Relaxed structures: NiCuAl

In NiCuAl, every Ni atom was replaced by Ti or Ag. Each began in the structure of NiCuAl, and the atoms and the lattice relaxed within its symmetry.

NiCuAl (P3m1), relaxed in LDA (CP2K):
{"group": "P3m1", "cell": {"a": 2.612, "c": 5.894}, "sites": [["Al", "1a", 0, 0, 0.0106], ["Cu", "1c", "2/3", "1/3", 0.6629], ["Ni", "1b", "1/3", "2/3", 0.3265]]}

TiCuAl (P3m1), relaxed in PBEsol (VASP):
{"group": "P3m1", "cell": {"a": 2.737, "c": 6.664}, "sites": [["Al", "1a", 0, 0, 0.9866], ["Cu", "1c", "2/3", "1/3", 0.6735], ["Ti", "1b", "1/3", "2/3", 0.3399]]}

TiCuAl (P3m1), relaxed in LDA (CP2K):
{"group": "P3m1", "cell": {"a": 2.699, "c": 6.608}, "sites": [["Al", "1a", 0, 0, 0.9857], ["Cu", "1c", "2/3", "1/3", 0.6746], ["Ti", "1b", "1/3", "2/3", 0.3397]]}

AgCuAl (P3m1), relaxed in LDA (CP2K):
{"group": "P3m1", "cell": {"a": 2.788, "c": 6.313}, "sites": [["Ag", "1b", "1/3", "2/3", 0.3368], ["Al", "1a", 0, 0, 0.9835], ["Cu", "1c", "2/3", "1/3", 0.6797]]}

TiCuAl (P3m1), held on the lattice of NiCuAl, relaxed in PBEsol (VASP):
{"group": "P3m1", "cell": {"a": 2.648, "c": 5.96}, "sites": [["Al", "1a", 0, 0, 0.9863], ["Cu", "1c", "2/3", "1/3", 0.6743], ["Ti", "1b", "1/3", "2/3", 0.3394]]}

TiCuAl (P3m1), held on the lattice of NiCuAl, relaxed in PBE (ABINIT):
{"group": "P3m1", "cell": {"a": 2.683, "c": 6.032}, "sites": [["Al", "1a", 0, 0, 0.9865], ["Cu", "1c", "2/3", "1/3", 0.6748], ["Ti", "1b", "1/3", "2/3", 0.3387]]}

TiCuAl (P3m1), held on the lattice of NiCuAl, relaxed in LDA (CP2K):
{"group": "P3m1", "cell": {"a": 2.612, "c": 5.894}, "sites": [["Al", "1a", 0, 0, 0.9861], ["Cu", "1c", "2/3", "1/3", 0.6753], ["Ti", "1b", "1/3", "2/3", 0.3387]]}
